Computed properties of Tl2HCl (P4/mmm)

This crystal was built from Rb2HCl (P4/mmm) by replacing Rb by Tl.

PBEsol: plane-wave DFT (VASP), gave the structure
HSE06: hybrid DFT (VASP), relaxed for itself
PET-OMAD-S: machine-learned potential, relaxed for itself
r2SCAN: meta-GGA DFT (GPAW), relaxed for itself

Computing times, on virtual CPUs of a shared Intel Xeon server
Method | k-points | One run
PBEsol (VASP) | 6×6×5 | not given
r2SCAN (GPAW) | 6×6×5 | 1.9 min on 2 CPUs
OFR2 (VASP) | 6×6×5 | not given
HSE06 (VASP) | 4×4×3 | not given
RPA@r2SCAN (VASP) | n/a | not given
PET-OMAD-S | n/a | under 1 s on 1 CPU
One run is the wall time to compute the 4-atom cell from scratch, at fixed geometry with those k-points, plus any analysis of its bands, orbitals and charges, which differs between methods. Semilocal runs correct the energies, forces and stresses of HSE06 (VASP) for a coarse k-mesh, and a single run's time leaves them out. The RPA's time for a cell covers about twenty starts of its program, on the primitive cell and several k-meshes, which count as one run.

A machine-learned potential finds that this structure, once disturbed, distorts and gains at least 119 meV per atom. Spin-orbit coupling is left out of the properties listed below, though the crystal holds Tl. The HSE06 k-mesh is coarse, which can put its gap about 0.05 eV off.

The crystal is tetragonal (P4/mmm). Its primitive cell in fractional coordinates:
a, b, c = 4.274, 4.274, 5.966 Å; α, β, γ = 90°, 90°, 90°
H 0 0 0.5
Cl 0.5 0.5 0
Tl 0 0 0
Tl 0.5 0.5 0.5

At 0 K, PBEsol finds it unstable, with imaginary vibration at the zone centre (down to 461i cm⁻¹). The RPA's numerical error is about 5 meV per atom in a crystal with a clear gap and 15 in one without, or at times three times that, so it doesn't resolve smaller differences. In RPA@r2SCAN (VASP), at the PBEsol geometry and so with some strain energy, this crystal's formation energy from the elements is −0.233 eV/atom.

Property | Method and value
Band gap (eV) | PBEsol gives 0.24, HSE06 gives 1.11, r2SCAN gives 0.69
Formation energy (eV/atom) | PBEsol gives −0.160, HSE06 gives −0.204, PET-OMAD-S gives −0.156, r2SCAN gives −0.254
Volume per atom (Å³) | PBEsol gives 27.25, HSE06 gives 29.66, PET-OMAD-S gives 27.34, r2SCAN gives 28.54
Bulk modulus (GPa) | PBEsol gives 23, r2SCAN gives 22
Harmonic-mean electron mass (m_e) | HSE06 gives 0.381, r2SCAN gives 0.380
Harmonic-mean hole mass (m_e) | HSE06 gives 0.33, r2SCAN gives 0.33
Shear modulus (GPa) | PBEsol gives 8, r2SCAN gives 7
Highest TO phonon at Γ (cm⁻¹) | PBEsol gives 129, PET-OMAD-S gives 127, r2SCAN gives 122

Hartree-Fock in the program VASP has no result, as it failed a test of convergence.